Relaxed structures: GaAl3As3Sb

In GaAl3As3Sb, every Al atom was replaced by B or In. Each began in the structure of GaAl3As3Sb, and the atoms and the lattice relaxed within its symmetry.

GaAl3As3Sb (Cm), relaxed in r2SCAN (our DFT code):
{"group": "Cm", "cell": {"a": 13.592, "b": 4.098, "c": 7.1, "beta": 100.09}, "sites": [["Al", "2a", 0.2476, 0.5, 0.2506], ["Al", "2a", 0.2609, 0, 0.7529], ["Al", "2a", 0.4974, 0.5, 0.0146], ["As", "2a", 0.0623, 0.5, 0.1859], ["As", "2a", 0.3104, 0, 0.4319], ["As", "2a", 0.3138, 0.5, 0.9439], ["Ga", "2a", 0.4945, 0, 0.4828], ["Sb", "2a", 0.0631, 0, 0.6875]]}

GaB3As3Sb (Cm), relaxed in PBEsol (our DFT code):
{"group": "Cm", "cell": {"a": 12.042, "b": 3.51, "c": 6.39, "beta": 99.85}, "sites": [["As", "2a", 0.0663, 0.5, 0.1633], ["As", "2a", 0.2891, 0, 0.4267], ["As", "2a", 0.3223, 0.5, 0.9464], ["B", "2a", 0.2423, 0.5, 0.2367], ["B", "2a", 0.2656, 0, 0.7647], ["B", "2a", 0.4994, 0.5, 0.0139], ["Ga", "2a", 0.4882, 0, 0.4727], ["Sb", "2a", 0.0769, 0, 0.7256]]}

GaB3As3Sb (Cm), relaxed in HSE06 (our DFT code):
{"group": "Cm", "cell": {"a": 12.043, "b": 3.582, "c": 6.34, "beta": 99.96}, "sites": [["As", "2a", 0.0652, 0.5, 0.1635], ["As", "2a", 0.2911, 0, 0.427], ["As", "2a", 0.322, 0.5, 0.944], ["B", "2a", 0.2418, 0.5, 0.239], ["B", "2a", 0.264, 0, 0.7628], ["B", "2a", 0.4999, 0.5, 0.0135], ["Ga", "2a", 0.4905, 0, 0.4786], ["Sb", "2a", 0.0755, 0, 0.7215]]}

GaIn3As3Sb (Cm), relaxed in PBEsol (our DFT code):
{"group": "Cm", "cell": {"a": 14.249, "b": 4.311, "c": 7.466, "beta": 99.84}, "sites": [["As", "2a", 0.0606, 0.5, 0.2003], ["As", "2a", 0.3111, 0.5, 0.9422], ["As", "2a", 0.3202, 0, 0.4348], ["Ga", "2a", 0.4955, 0, 0.4846], ["In", "2a", 0.2492, 0.5, 0.2559], ["In", "2a", 0.2576, 0, 0.7478], ["In", "2a", 0.4982, 0.5, 0.0123], ["Sb", "2a", 0.0576, 0, 0.6721]]}

GaIn3As3Sb (Cm), relaxed in HSE06 (our DFT code):
{"group": "Cm", "cell": {"a": 14.302, "b": 4.327, "c": 7.493, "beta": 99.83}, "sites": [["As", "2a", 0.0606, 0.5, 0.2001], ["As", "2a", 0.3113, 0.5, 0.9419], ["As", "2a", 0.3199, 0, 0.4349], ["Ga", "2a", 0.4955, 0, 0.4848], ["In", "2a", 0.2494, 0.5, 0.2555], ["In", "2a", 0.2575, 0, 0.748], ["In", "2a", 0.4982, 0.5, 0.0123], ["Sb", "2a", 0.0577, 0, 0.6724]]}

GaIn3As3Sb (Cm), relaxed in WC (SIESTA):
{"group": "Cm", "cell": {"a": 14.353, "b": 4.34, "c": 7.519, "beta": 99.85}, "sites": [["As", "2a", 0.0606, 0.5, 0.2], ["As", "2a", 0.3111, 0.5, 0.942], ["As", "2a", 0.32, 0, 0.4349], ["Ga", "2a", 0.4957, 0, 0.4852], ["In", "2a", 0.2492, 0.5, 0.2556], ["In", "2a", 0.2574, 0, 0.7477], ["In", "2a", 0.4982, 0.5, 0.0118], ["Sb", "2a", 0.0578, 0, 0.6727]]}
